Relaxed structures from a DFT study of C on Se's site in As2Se3 (C2/m)

They can include metastable forms and reference structures, such as a clean host or a free molecule. Learned potentials proposed many of the starting structures, and made any amorphous part.

A periodic cell (20 As, 1 C and 29 Se atoms, charge -2), relaxed in r2SCAN+rVV10:
50
Lattice="-0.8078 0 9.4708 6.8407 -9.333 0.0162 6.8407 9.333 0.0162" pbc="T T T"
Se 5.235 1.722 0.152
Se 5.011 -5.522 0.285
Se 5.012 -1.84 0.443
Se 11.895 -0.001 0.41
Se 5.01 5.518 0.388
As 9.391 3.801 1.153
As 9.492 -3.842 1.271
As 2.624 -1.857 1.446
As 9.61 0.002 1.358
As 2.807 1.35 1.909
Se 7.312 -7.435 2.641
Se 7.014 3.64 2.647
Se 7.056 -3.748 2.736
Se 7.039 -0.027 2.661
Se 7.006 7.3 2.86
Se 3.446 -3.875 3.123
C 2.945 -0.296 3.149
Se 10.226 1.845 3.202
Se 10.239 -1.824 3.253
Se 3.469 3.819 3.34
As 7.989 1.837 4.009
As 8.061 -5.603 4.112
As 7.996 -1.879 4.072
As 8.086 5.492 4.128
As 4.27 -1.26 4.234
As 1.31 -0.294 4.251
As 11.758 -0.031 5.448
As 4.838 1.976 5.427
As 4.842 5.572 5.425
As 5.053 -5.582 5.528
Se 2.517 -1.901 5.802
Se 2.577 1.88 6.322
Se 9.593 3.69 6.305
Se 9.469 -3.712 6.361
Se 9.509 -0.013 6.356
Se 5.627 -0.033 6.45
Se 5.919 -7.579 6.82
Se 5.873 3.779 6.792
Se 5.87 7.452 6.782
Se 5.837 -3.787 6.853
As 10.201 1.796 8.149
As 3.562 -3.776 8.176
As 10.192 -1.938 8.216
As 3.449 0.032 8.226
As 3.318 3.615 8.292
Se 7.883 1.788 9.048
Se 7.802 5.605 9.15
Se 7.888 -1.905 9.163
Se 7.922 -5.704 9.293
Se 1.038 0.053 9.416

A periodic cell (40 As, 1 C and 59 Se atoms, charge -1, atomic moments summing to 0.7 μB), relaxed in r2SCAN+rVV10:
100
Lattice="-13.6814 0 -0.0324 -6.0329 9.333 -9.487 -6.0329 -9.333 -9.487" pbc="T T T"
Se -13.868 0.069 -18.706
As -16.19 0.093 -17.733
As -22.947 1.577 -17.384
Se -11.845 1.963 -16.46
Se -18.666 0.071 -16.317
Se -12.01 -1.923 -16.224
C -22.906 -0.204 -16.157
Se -15.497 -1.853 -15.866
Se -15.399 1.881 -15.884
As -21.645 -1.183 -14.99
As -10.882 -0.037 -15.046
As -17.626 1.931 -14.967
As -10.896 3.727 -14.982
As -17.722 -1.822 -14.937
As -10.826 -3.631 -14.797
As -14.095 -3.744 -13.623
As -14.085 0.001 -13.629
As -20.8 1.937 -13.604
As -14.08 3.768 -13.632
Se -9.542 -1.66 -13.164
Se -9.424 -5.574 -12.784
Se -16.309 0.017 -12.676
Se -9.399 1.94 -12.733
Se -16.297 3.768 -12.691
Se -9.48 5.633 -12.681
Se -16.3 -3.733 -12.62
Se -13.043 -5.588 -12.304
Se -19.943 -3.786 -12.286
Se -13.063 -1.86 -12.267
Se -13.087 1.862 -12.251
Se -19.892 3.851 -12.298
Se -13.096 5.629 -12.273
Se -19.92 0.152 -12.24
As -8.399 -3.671 -11.006
As -8.44 0.066 -10.973
As -8.713 -7.426 -10.917
As -8.742 3.765 -10.884
As -15.524 -1.9 -10.82
As -15.505 1.869 -10.818
As -15.638 5.623 -10.806
As -8.715 7.5 -10.823
As -15.571 -5.648 -10.74
Se -11.04 -7.394 -9.898
Se -11.092 -3.649 -9.853
Se -17.856 -1.868 -9.863
Se -11.071 0.011 -9.86
Se -17.881 1.865 -9.86
Se -11.043 3.725 -9.917
Se -17.965 5.54 -9.939
Se -11.038 7.495 -9.868
Se -17.836 -5.63 -9.806
Se -7.816 -5.443 -9.34
Se -7.718 -1.83 -9.332
Se -7.821 1.831 -9.27
Se -14.676 -3.731 -9.168
Se -14.652 0.043 -9.175
Se -14.706 3.779 -9.234
Se -7.848 5.629 -9.18
Se -14.622 -7.552 -9.145
Se -14.812 7.539 -9.08
As -10.18 -1.83 -8.409
As -10.193 -5.435 -8.334
As -17.041 -3.797 -8.293
As -10.188 1.796 -8.303
As -17.128 3.752 -8.341
As -16.98 0.006 -8.201
As -10.164 5.626 -8.227
As -17.192 7.692 -8.17
Se -12.602 -5.548 -6.838
Se -5.818 -3.706 -6.836
Se -12.586 -1.823 -6.831
Se -5.804 0.023 -6.804
Se -12.622 1.905 -6.842
Se -5.773 3.758 -6.779
Se -12.66 5.637 -6.822
Se -9.355 -3.708 -6.371
Se -9.379 0.068 -6.362
Se -16.256 1.912 -6.39
Se -16.261 5.719 -6.404
Se -16.259 -5.632 -6.334
Se -16.262 -1.837 -6.341
Se -9.408 3.776 -6.347
As -11.571 -3.672 -5.454
As -4.833 -1.846 -5.452
As -11.595 0.036 -5.458
As -11.647 3.759 -5.469
As -4.79 1.914 -5.425
As -14.892 -3.692 -4.19
As -14.922 0.014 -4.225
As -14.783 3.777 -4.165
As -8.085 -1.849 -4.149
As -8.075 1.88 -4.129
Se -10.319 -1.841 -3.254
Se -3.463 0.022 -3.187
Se -10.297 1.91 -3.158
Se -13.892 -1.83 -2.855
Se -13.9 1.82 -2.831
Se -7.089 0.01 -2.743
As -9.514 0.048 -1.278
Se -11.903 0.088 -0.35

A periodic cell (40 As, 1 C and 59 Se atoms, charge -2), relaxed in r2SCAN+rVV10:
100
Lattice="-13.6814 0 -0.0324 -6.0329 9.333 -9.487 -6.0329 -9.333 -9.487" pbc="T T T"
Se -13.897 -0.071 -18.661
As -16.219 -0.051 -17.675
As -22.989 -1.547 -17.368
Se -11.97 -2.012 -16.392
Se -18.674 -0.006 -16.27
Se -11.938 1.863 -16.208
C -22.926 -0.091 -15.954
Se -15.438 -1.866 -15.781
Se -15.491 1.88 -15.828
As -10.961 -0.108 -14.996
As -21.671 0.906 -15.011
As -10.953 -3.731 -14.936
As -17.678 -1.881 -14.886
As -17.716 1.866 -14.871
As -10.709 3.454 -14.656
As -14.184 -3.714 -13.638
As -20.861 -1.922 -13.557
As -14.143 0.01 -13.634
As -14.096 3.77 -13.623
Se -9.569 1.675 -13.227
Se -9.489 5.603 -12.766
Se -16.4 -3.702 -12.673
Se -9.462 -1.926 -12.678
Se -16.366 0.045 -12.669
Se -9.525 -5.62 -12.607
Se -16.311 3.786 -12.619
Se -19.928 -3.849 -12.268
Se -13.135 -1.849 -12.277
Se -13.086 1.886 -12.285
Se -20.016 3.789 -12.286
Se -13.057 5.612 -12.294
Se -13.201 -5.601 -12.221
Se -19.975 -0.153 -12.184
As -8.467 3.7 -10.971
As -8.792 -3.763 -10.854
As -8.483 -0.058 -10.87
As -8.763 7.452 -10.887
As -8.742 -7.489 -10.763
As -15.581 -5.545 -10.773
As -15.587 -1.873 -10.769
As -15.569 1.897 -10.813
As -15.633 5.657 -10.737
Se -11.081 -3.715 -9.877
Se -17.887 1.884 -9.878
Se -17.897 5.596 -9.865
Se -11.058 -7.497 -9.817
Se -18.016 -5.606 -9.788
Se -17.932 -1.859 -9.824
Se -11.126 0.031 -9.809
Se -11.174 3.698 -9.798
Se -11.087 7.423 -9.85
Se -7.776 1.867 -9.282
Se -7.87 5.453 -9.316
Se -14.778 -7.426 -9.175
Se -14.711 -3.745 -9.22
Se -7.863 -1.779 -9.211
Se -7.888 -5.6 -9.124
Se -14.723 -0.014 -9.141
Se -14.739 3.765 -9.128
Se -14.7 7.634 -9.054
As -10.251 1.869 -8.353
As -17.231 -7.438 -8.287
As -17.082 3.836 -8.276
As -10.252 5.468 -8.287
As -10.199 -5.574 -8.171
As -10.246 -1.759 -8.234
As -17.053 0.032 -8.201
As -17.209 -3.705 -8.126
Se -12.684 -5.596 -6.758
Se -5.823 -3.63 -6.804
Se -12.667 -1.871 -6.776
Se -5.872 0.061 -6.775
Se -12.637 1.863 -6.758
Se -5.894 3.728 -6.781
Se -12.64 5.599 -6.775
Se -16.267 -5.649 -6.401
Se -16.324 -1.862 -6.366
Se -9.422 -3.738 -6.342
Se -9.427 -0.032 -6.325
Se -16.313 1.872 -6.309
Se -9.406 3.737 -6.301
Se -16.31 5.632 -6.312
As -11.664 -3.72 -5.418
As -4.9 -1.866 -5.425
As -11.635 0.01 -5.38
As -4.891 1.883 -5.419
As -11.621 3.716 -5.379
As -14.853 -3.764 -4.155
As -14.949 0.004 -4.168
As -14.943 3.698 -4.158
As -8.101 -1.863 -4.107
As -8.143 1.86 -4.134
Se -10.337 -1.889 -3.156
Se -10.376 1.849 -3.247
Se -3.496 0.003 -3.147
Se -13.939 -1.819 -2.794
Se -13.911 1.847 -2.823
Se -7.121 0.003 -2.731
As -9.563 0.014 -1.271
Se -11.931 0.007 -0.338

A periodic cell (40 As, 1 C and 59 Se atoms), relaxed in r2SCAN+rVV10:
100
Lattice="-13.6814 0 -0.0324 -6.0329 9.333 -9.487 -6.0329 -9.333 -9.487" pbc="T T T"
Se -13.899 0.082 -18.62
As -16.241 -0.033 -17.658
As -22.941 -1.363 -16.42
Se -18.712 -0.012 -16.258
Se -11.633 -1.851 -16.123
Se -11.751 1.848 -15.989
Se -15.432 -1.818 -15.829
Se -15.475 1.856 -15.849
As -17.705 -1.863 -14.957
As -17.668 1.876 -14.779
As -10.777 3.835 -14.803
As -10.861 -3.851 -14.709
C -22.902 -0.538 -14.554
As -11.075 0.274 -14.211
As -21.57 0.984 -14.195
As -20.608 -2.161 -13.601
As -14.135 3.748 -13.621
As -14.097 -3.701 -13.546
As -14.125 0.006 -13.528
Se -9.352 -1.846 -13.028
Se -9.672 1.878 -12.76
Se -16.4 3.715 -12.764
Se -9.517 -5.579 -12.736
Se -16.339 -3.713 -12.648
Se -16.37 -0.024 -12.632
Se -9.42 5.666 -12.631
Se -20.038 -0.041 -12.529
Se -13.12 5.588 -12.3
Se -13.162 -5.601 -12.179
Se -13.102 -1.856 -12.178
Se -13.181 1.906 -12.155
Se -19.997 3.784 -12.243
Se -19.867 -3.882 -12.124
As -8.794 -7.527 -10.773
As -15.514 -5.584 -10.819
As -15.654 1.907 -10.828
As -8.444 3.83 -10.838
As -8.697 7.474 -10.839
As -15.625 -1.84 -10.749
As -15.626 5.728 -10.673
As -8.755 0.032 -10.616
As -8.769 -3.728 -10.547
Se -17.991 1.869 -9.87
Se -11.032 7.453 -9.906
Se -11.092 -7.462 -9.823
Se -17.927 -1.842 -9.815
Se -11.126 3.751 -9.761
Se -17.929 5.693 -9.81
Se -17.911 -5.669 -9.68
Se -11.101 -3.688 -9.739
Se -11.096 0.022 -9.743
Se -14.58 7.491 -9.286
Se -14.671 -7.498 -9.244
Se -14.674 -3.773 -9.184
Se -14.723 0.046 -9.179
Se -7.829 1.848 -9.157
Se -14.816 3.786 -9.166
Se -7.792 5.559 -9.19
Se -7.915 -5.512 -9.098
Se -7.868 -1.811 -9.105
As -17.05 -7.563 -8.366
As -17.236 3.832 -8.406
As -10.243 5.571 -8.267
As -17.047 0.047 -8.168
As -10.271 2.007 -8.176
As -10.295 -5.635 -8.08
As -16.994 -3.763 -8.097
As -10.315 -1.811 -8.022
Se -5.786 -3.693 -6.768
Se -12.611 5.621 -6.838
Se -12.656 -5.622 -6.663
Se -12.6 -1.836 -6.681
Se -5.815 0.016 -6.736
Se -12.595 1.905 -6.687
Se -5.869 3.704 -6.63
Se -9.387 3.785 -6.366
Se -16.297 5.647 -6.362
Se -16.222 -5.496 -6.3
Se -9.438 -3.742 -6.289
Se -16.26 -1.807 -6.349
Se -9.381 0.018 -6.264
Se -16.256 1.887 -6.316
As -4.826 -1.834 -5.392
As -11.63 -3.725 -5.259
As -4.787 1.866 -5.333
As -11.584 3.759 -5.346
As -11.55 0.079 -5.216
As -8.1 1.843 -4.196
As -14.802 -3.747 -4.114
As -8.108 -1.873 -4.148
As -14.881 0.01 -4.136
As -14.911 3.661 -4.125
Se -10.339 1.908 -3.326
Se -10.366 -1.859 -3.223
Se -3.454 0.004 -3.11
Se -13.855 -1.791 -2.763
Se -7.09 0.002 -2.837
Se -13.895 1.854 -2.767
As -9.555 -0.114 -1.247
Se -11.889 0.058 -0.384

A periodic cell (40 As, 1 C and 59 Se atoms, charge -4), relaxed in r2SCAN+rVV10:
100
Lattice="-13.6814 0 -0.0324 -6.0329 9.333 -9.487 -6.0329 -9.333 -9.487" pbc="T T T"
Se -13.888 -0.094 -18.674
As -16.186 -0.055 -17.665
Se -11.944 -2.053 -16.449
Se -18.668 -0.068 -16.281
C -22.935 0.053 -16.23
Se -12.005 1.852 -16.162
Se -15.508 1.821 -15.852
Se -15.421 -1.903 -15.826
As -10.907 -0.107 -15.088
As -10.907 -3.736 -14.955
As -17.639 -1.951 -14.878
As -21.545 0.701 -14.948
As -17.732 1.833 -14.905
As -10.662 3.416 -14.643
As -20.939 -1.434 -13.829
As -14.118 -3.795 -13.625
As -14.107 -0.053 -13.644
As -14.082 3.715 -13.642
Se -9.53 1.598 -13.267
Se -9.464 5.548 -12.763
Se -9.437 -5.63 -12.674
Se -16.349 -3.762 -12.677
Se -9.391 -1.869 -12.737
Se -16.322 -0.023 -12.666
Se -16.295 3.708 -12.651
Se -13.115 -5.652 -12.292
Se -13.074 -1.901 -12.298
Se -13.069 1.833 -12.291
Se -19.997 3.752 -12.338
Se -13.054 5.553 -12.308
Se -19.917 -3.935 -12.222
Se -19.858 -0.067 -12.124
As -8.538 -3.738 -11.042
As -8.425 3.672 -10.996
As -8.332 -0.034 -10.875
As -8.753 7.427 -10.888
As -8.718 -7.489 -10.811
As -15.543 1.83 -10.824
As -15.604 5.604 -10.755
As -15.698 -5.623 -10.677
As -15.564 -1.947 -10.746
Se -11.036 -7.509 -9.877
Se -18.005 -5.517 -9.885
Se -11.045 -3.707 -9.908
Se -17.856 1.85 -9.865
Se -17.877 5.533 -9.878
Se -11.067 7.363 -9.873
Se -17.885 -1.851 -9.838
Se -11.077 -0.005 -9.842
Se -11.129 3.628 -9.809
Se -7.775 -1.821 -9.264
Se -7.71 1.847 -9.256
Se -7.838 5.42 -9.335
Se -7.858 -5.632 -9.165
Se -14.74 -3.822 -9.162
Se -14.685 3.723 -9.162
Se -14.837 -7.567 -9.08
Se -14.677 -0.056 -9.141
Se -14.69 7.542 -9.114
As -10.212 -1.854 -8.359
As -10.175 -5.542 -8.288
As -10.2 1.793 -8.348
As -17.028 3.785 -8.282
As -10.239 5.428 -8.311
As -17.233 -3.844 -8.158
As -17.008 -0.046 -8.199
As -17.209 -7.739 -8.08
As -16.974 7.701 -7.946
Se -12.695 -5.645 -6.786
Se -5.846 -3.693 -6.818
Se -12.621 -1.917 -6.803
Se -5.827 0.03 -6.796
Se -12.578 1.8 -6.755
Se -5.825 3.701 -6.786
Se -12.602 5.542 -6.769
Se -16.291 -5.667 -6.44
Se -9.404 -3.796 -6.372
Se -16.308 -1.907 -6.34
Se -9.357 -0.069 -6.306
Se -16.258 1.848 -6.309
Se -9.363 3.702 -6.306
Se -16.268 5.659 -6.331
As -11.646 -3.778 -5.46
As -4.897 -1.922 -5.46
As -11.558 -0.057 -5.379
As -4.819 1.845 -5.418
As -11.569 3.645 -5.367
As -14.838 -3.796 -4.193
As -14.939 -0.039 -4.212
As -8.132 1.831 -4.166
As -8.082 -1.895 -4.141
As -14.796 3.703 -4.131
Se -10.369 1.813 -3.256
Se -10.316 -1.944 -3.197
Se -3.484 -0.043 -3.167
Se -13.926 -1.868 -2.84
Se -7.108 -0.036 -2.765
Se -13.881 1.742 -2.831
As -9.589 -0.038 -1.278
Se -11.944 -0.087 -0.405

A periodic cell (40 As, 1 C and 59 Se atoms, charge -3, atomic moments summing to 0.6 μB), relaxed in r2SCAN+rVV10:
100
Lattice="-13.6814 0 -0.0324 -6.0329 9.333 -9.487 -6.0329 -9.333 -9.487" pbc="T T T"
Se -13.86 -0.084 -18.702
As -16.156 -0.06 -17.688
Se -11.926 -2.042 -16.471
Se -18.634 -0.058 -16.298
C -22.908 0.049 -16.241
Se -11.957 1.85 -16.227
Se -15.461 1.83 -15.865
Se -15.391 -1.899 -15.84
As -10.898 -0.093 -15.125
As -10.891 -3.725 -14.974
As -21.54 0.67 -14.984
As -17.609 -1.933 -14.899
As -17.69 1.836 -14.925
As -10.633 3.421 -14.676
As -20.918 -1.525 -13.749
As -14.092 -0.049 -13.658
As -14.102 -3.79 -13.627
As -14.058 3.718 -13.647
Se -9.485 1.602 -13.298
Se -9.426 5.545 -12.787
Se -9.423 -5.615 -12.678
Se -16.337 -3.761 -12.678
Se -9.403 -1.864 -12.712
Se -16.309 -0.014 -12.681
Se -16.271 3.717 -12.652
Se -13.101 -5.651 -12.286
Se -13.066 -1.897 -12.3
Se -13.04 1.835 -12.308
Se -19.955 3.751 -12.331
Se -13.027 5.56 -12.318
Se -19.884 -3.9 -12.239
Se -19.878 -0.069 -12.133
As -8.567 -3.75 -10.989
As -8.398 3.669 -10.997
As -8.38 -0.046 -10.856
As -8.725 7.426 -10.909
As -8.707 -7.493 -10.84
As -15.553 -1.936 -10.772
As -15.511 1.838 -10.831
As -15.578 5.599 -10.78
As -15.646 -5.619 -10.716
Se -11.018 -7.51 -9.877
Se -17.972 -5.578 -9.86
Se -11.015 -3.722 -9.917
Se -17.875 -1.862 -9.853
Se -17.825 1.862 -9.871
Se -17.849 5.546 -9.885
Se -11.042 7.38 -9.886
Se -11.061 -0.005 -9.838
Se -11.108 3.642 -9.822
Se -7.815 5.427 -9.35
Se -7.703 1.851 -9.251
Se -7.826 -5.62 -9.199
Se -14.713 -3.818 -9.192
Se -7.772 -1.817 -9.25
Se -14.66 -0.055 -9.159
Se -14.661 3.726 -9.173
Se -14.795 -7.559 -9.111
Se -14.662 7.554 -9.126
As -10.155 -5.559 -8.287
As -10.197 -1.848 -8.326
As -10.181 1.814 -8.349
As -17.003 3.784 -8.293
As -10.217 5.439 -8.329
As -17.194 -3.828 -8.174
As -16.984 -0.043 -8.204
As -17.165 -7.717 -8.126
As -16.941 7.689 -7.986
Se -12.654 -5.643 -6.821
Se -5.814 -3.697 -6.827
Se -12.604 -1.917 -6.82
Se -5.809 0.03 -6.802
Se -12.571 1.814 -6.77
Se -5.803 3.709 -6.803
Se -12.583 5.558 -6.787
Se -16.245 -5.694 -6.462
Se -9.383 -3.786 -6.381
Se -16.28 -1.911 -6.363
Se -9.35 -0.067 -6.327
Se -16.244 1.849 -6.325
Se -9.348 3.709 -6.325
Se -16.244 5.676 -6.335
As -11.627 -3.776 -5.476
As -4.87 -1.922 -5.47
As -11.553 -0.043 -5.4
As -4.808 1.852 -5.431
As -11.557 3.663 -5.391
As -14.791 -3.807 -4.192
As -14.918 -0.029 -4.226
As -8.111 1.836 -4.174
As -8.061 -1.896 -4.147
As -14.786 3.714 -4.139
Se -10.347 1.813 -3.27
Se -10.296 -1.941 -3.202
Se -3.462 -0.036 -3.185
Se -13.905 -1.858 -2.851
Se -7.095 -0.031 -2.761
Se -13.868 1.765 -2.839
As -9.546 -0.04 -1.31
Se -11.915 -0.069 -0.391

A periodic cell (40 As, 1 C and 59 Se atoms, charge -2), relaxed in r2SCAN+rVV10:
100
Lattice="-13.6814 0 -0.0324 -6.0329 9.333 -9.487 -6.0329 -9.333 -9.487" pbc="T T T"
Se -13.87 0.058 -18.611
As -16.188 0.08 -17.674
As -23.011 1.444 -17.205
Se -11.731 1.94 -16.368
Se -18.674 0.053 -16.25
Se -11.977 -2.051 -16.171
C -22.918 -0.263 -15.986
Se -15.484 -1.838 -15.828
Se -15.409 1.883 -15.828
As -17.699 -1.836 -14.865
As -21.6 -1.207 -14.921
As -17.643 1.92 -14.915
As -10.858 3.755 -14.898
As -10.819 -3.815 -14.828
As -10.862 -0.218 -14.835
As -14.105 -3.772 -13.631
As -14.072 -0.01 -13.616
As -20.855 1.967 -13.619
As -14.077 3.757 -13.597
Se -9.517 -1.757 -13.139
Se -9.396 -5.639 -12.746
Se -16.294 -0.013 -12.651
Se -9.445 1.92 -12.74
Se -16.305 -3.745 -12.632
Se -16.297 3.752 -12.642
Se -9.485 5.669 -12.62
Se -13.026 -5.596 -12.303
Se -13.053 -1.884 -12.282
Se -19.964 0.155 -12.266
Se -13.063 1.859 -12.251
Se -19.916 3.855 -12.283
Se -19.931 -3.798 -12.244
Se -13.086 5.614 -12.234
As -8.47 0.058 -10.996
As -8.717 -7.441 -10.853
As -8.379 -3.711 -10.917
As -15.526 -1.953 -10.828
As -15.51 1.825 -10.811
As -8.745 3.774 -10.829
As -15.625 5.617 -10.788
As -8.709 7.5 -10.774
As -15.537 -5.719 -10.685
Se -11.017 -7.404 -9.878
Se -17.844 -1.912 -9.871
Se -17.858 1.843 -9.879
Se -17.939 5.579 -9.871
Se -11.098 -3.664 -9.805
Se -11.093 0.002 -9.814
Se -11.055 3.723 -9.845
Se -11.022 7.487 -9.823
Se -17.799 -5.68 -9.749
Se -7.719 -1.826 -9.333
Se -7.826 1.808 -9.279
Se -14.535 -7.548 -9.184
Se -7.799 -5.449 -9.245
Se -14.658 0.002 -9.159
Se -14.707 3.762 -9.204
Se -14.666 -3.761 -9.136
Se -7.853 5.568 -9.142
Se -14.779 7.524 -9.028
As -10.194 -1.833 -8.37
As -10.186 -5.431 -8.265
As -17.021 -3.827 -8.258
As -10.19 1.775 -8.255
As -17.073 3.703 -8.301
As -16.967 -0.04 -8.206
As -10.176 5.599 -8.168
As -17.184 7.573 -8.093
Se -12.597 -5.557 -6.776
Se -5.808 -3.703 -6.792
Se -12.573 -1.838 -6.775
Se -5.816 -0.013 -6.797
Se -12.609 1.887 -6.786
Se -5.804 3.654 -6.761
Se -12.649 5.618 -6.75
Se -16.248 1.865 -6.395
Se -16.236 5.611 -6.402
Se -9.347 -3.728 -6.34
Se -16.256 -1.828 -6.327
Se -9.364 0.043 -6.332
Se -9.396 3.762 -6.301
Se -16.241 -5.551 -6.238
As -11.547 -3.671 -5.383
As -4.833 -1.856 -5.441
As -11.569 0.019 -5.405
As -4.787 1.835 -5.418
As -11.632 3.739 -5.402
As -14.912 -3.68 -4.161
As -8.071 -1.864 -4.111
As -14.855 0.007 -4.128
As -8.067 1.858 -4.093
As -14.754 3.739 -4.106
Se -10.309 -1.861 -3.246
Se -3.416 0.017 -3.112
Se -10.281 1.89 -3.133
Se -13.858 -1.829 -2.782
Se -13.839 1.814 -2.758
Se -7.076 -0.016 -2.695
As -9.45 0.047 -1.177
Se -11.88 0.088 -0.189

A periodic cell (40 As, 1 C and 59 Se atoms, charge -2), relaxed in r2SCAN+rVV10:
100
Lattice="-13.6814 0 -0.0324 -6.0329 9.333 -9.487 -6.0329 -9.333 -9.487" pbc="T T T"
Se -13.917 0.065 -18.503
As -16.197 0.023 -17.581
As -22.933 1.55 -17.197
Se -11.758 1.931 -16.283
Se -11.625 -1.82 -16.137
Se -18.746 -0.019 -16.142
Se -15.481 -1.853 -15.821
Se -15.501 1.851 -15.794
C -22.565 0.419 -15.351
As -11.059 3.839 -14.923
As -10.734 -3.77 -14.8
As -17.684 -1.904 -14.809
As -17.712 1.9 -14.824
As -21.401 -1.129 -14.621
As -10.716 0.049 -14.565
As -21.625 1.889 -14.301
As -14.058 -3.78 -13.607
As -14.083 -0.033 -13.601
As -14.1 3.71 -13.579
Se -9.525 -1.831 -13.08
Se -9.424 -5.713 -12.722
Se -20.179 -0.015 -12.704
Se -16.335 -0.045 -12.651
Se -16.346 3.7 -12.651
Se -16.275 -3.784 -12.622
Se -9.706 2.032 -12.635
Se -9.42 5.711 -12.562
Se -13.016 -5.564 -12.249
Se -19.973 -3.854 -12.236
Se -13.069 -1.873 -12.237
Se -13.122 1.8 -12.233
Se -19.961 3.876 -12.184
Se -13.169 5.508 -12.18
As -8.513 0.037 -11.132
As -8.412 -3.756 -10.912
As -8.471 3.77 -10.883
As -15.388 5.591 -10.854
As -8.754 -7.496 -10.787
As -15.548 -1.91 -10.847
As -15.593 1.847 -10.797
As -15.53 -5.725 -10.663
As -8.732 7.446 -10.724
Se -17.904 -1.93 -9.963
Se -17.923 1.866 -9.914
Se -11.058 -7.399 -9.836
Se -17.818 -5.729 -9.781
Se -11.127 -0.01 -9.836
Se -11.065 3.641 -9.75
Se -11.027 7.392 -9.806
Se -11.133 -3.64 -9.748
Se -17.919 5.709 -9.694
Se -17.803 9.329 -9.513
Se -7.759 -1.825 -9.401
Se -7.725 1.745 -9.417
Se -7.852 -5.465 -9.193
Se -14.69 3.7 -9.165
Se -14.522 7.393 -9.237
Se -14.527 -7.583 -9.081
Se -14.753 -3.73 -9.087
Se -14.733 -0.007 -9.127
Se -7.819 5.549 -9.075
As -17.142 -3.748 -8.396
As -10.187 -1.836 -8.38
As -10.186 1.818 -8.403
As -10.241 -5.484 -8.249
As -17.028 -0.008 -8.195
As -17.046 3.703 -8.2
As -10.157 5.518 -8.16
As -16.989 7.34 -8.179
Se -5.951 -3.658 -6.832
Se -5.909 -0.003 -6.773
Se -5.825 3.676 -6.766
Se -12.666 -5.576 -6.708
Se -12.575 -1.826 -6.703
Se -12.528 1.81 -6.738
Se -12.636 5.558 -6.699
Se -16.303 1.79 -6.419
Se -16.359 -1.827 -6.349
Se -9.365 3.736 -6.26
Se -16.197 5.389 -6.332
Se -16.365 -5.397 -6.169
Se -9.402 -3.74 -6.246
Se -9.303 0.012 -6.057
As -4.911 -1.847 -5.439
As -4.857 1.857 -5.42
As -11.589 3.695 -5.355
As -11.618 -3.701 -5.33
As -11.601 -0.015 -5.277
As -8.292 -1.7 -4.322
As -8.098 1.916 -4.09
As -14.78 3.659 -4.078
As -14.801 -3.646 -4.02
As -14.859 -0.008 -4.04
Se -10.36 -1.871 -3.139
Se -10.296 1.893 -3.068
Se -3.448 -0.014 -3.042
Se -7.114 0.022 -2.792
Se -13.844 -1.764 -2.669
Se -13.859 1.778 -2.678
As -9.361 -0.008 -1.179

A periodic cell (40 As and 60 Se atoms), relaxed in r2SCAN+rVV10:
100
Lattice="-13.6814 0 -0.0324 -6.0329 9.333 -9.487 -6.0329 -9.333 -9.487" pbc="T T T"
Se -13.889 -0.002 -18.679
As -16.232 -0.005 -17.71
Se -11.838 -1.863 -16.267
Se -18.692 -0.003 -16.282
Se -11.84 1.873 -16.263
Se -15.456 -1.868 -15.84
Se -22.286 0 -15.848
Se -15.452 1.853 -15.836
As -10.837 -3.723 -14.888
As -17.689 -1.86 -14.914
As -10.842 0.009 -14.904
As -17.685 1.86 -14.912
As -10.829 3.738 -14.885
As -14.089 -3.734 -13.605
As -20.919 -1.868 -13.606
As -14.083 -0.005 -13.604
As -20.914 1.859 -13.602
As -14.107 3.731 -13.621
Se -9.489 -5.578 -12.667
Se -16.323 -3.72 -12.68
Se -16.318 -0.004 -12.68
Se -9.473 1.863 -12.654
Se -16.337 3.727 -12.688
Se -9.495 5.588 -12.676
Se -9.473 -1.858 -12.64
Se -19.921 -3.733 -12.252
Se -19.93 3.733 -12.251
Se -13.089 -5.599 -12.247
Se -13.085 -1.869 -12.235
Se -19.91 -0.004 -12.235
Se -13.095 1.872 -12.243
Se -13.083 5.594 -12.248
As -8.716 -7.465 -10.811
As -15.551 -5.596 -10.829
As -8.708 -3.732 -10.797
As -15.554 -1.869 -10.817
As -8.699 -0.009 -10.785
As -15.555 1.863 -10.821
As -8.714 3.713 -10.802
As -15.563 5.598 -10.826
As -8.721 7.458 -10.819
Se -17.884 -5.604 -9.851
Se -11.064 -7.466 -9.838
Se -11.043 -3.73 -9.825
Se -17.888 -1.87 -9.847
Se -11.038 -0.01 -9.816
Se -17.892 1.867 -9.846
Se -11.047 3.717 -9.829
Se -17.89 5.608 -9.847
Se -11.066 7.455 -9.841
Se -14.678 -7.466 -9.199
Se -7.847 -5.613 -9.175
Se -14.675 -3.733 -9.188
Se -7.832 -1.867 -9.161
Se -14.687 0.01 -9.19
Se -7.832 1.878 -9.163
Se -14.682 3.746 -9.197
Se -7.851 5.617 -9.185
Se -14.68 7.473 -9.205
As -17.016 -7.461 -8.222
As -10.186 -5.613 -8.199
As -17.012 -3.729 -8.216
As -10.175 -1.865 -8.19
As -17.023 0.013 -8.219
As -10.174 1.875 -8.191
As -17.018 3.749 -8.217
As -10.184 5.608 -8.205
As -17.017 7.485 -8.218
Se -12.648 -5.604 -6.784
Se -5.804 -3.733 -6.758
Se -12.642 -1.873 -6.777
Se -5.8 0.005 -6.756
Se -12.643 1.88 -6.782
Se -5.802 3.742 -6.762
Se -12.652 5.604 -6.789
Se -16.247 -5.604 -6.358
Se -16.251 -1.869 -6.357
Se -16.248 1.871 -6.357
Se -16.253 5.602 -6.357
Se -9.406 -3.753 -6.331
Se -9.415 0.005 -6.333
Se -9.408 3.742 -6.339
As -11.639 -3.738 -5.409
As -4.798 -1.862 -5.387
As -11.642 0.007 -5.41
As -4.797 1.876 -5.391
As -11.645 3.746 -5.418
As -14.909 -3.743 -4.143
As -8.065 -1.886 -4.128
As -14.91 -0.001 -4.147
As -8.068 1.863 -4.134
As -14.904 3.742 -4.137
Se -10.304 -1.867 -3.209
Se -3.461 0.003 -3.204
Se -10.298 1.877 -3.202
Se -13.91 -1.87 -2.775
Se -7.063 -0.004 -2.761
Se -13.909 1.869 -2.772
As -9.512 0.003 -1.337
Se -11.856 0.002 -0.358
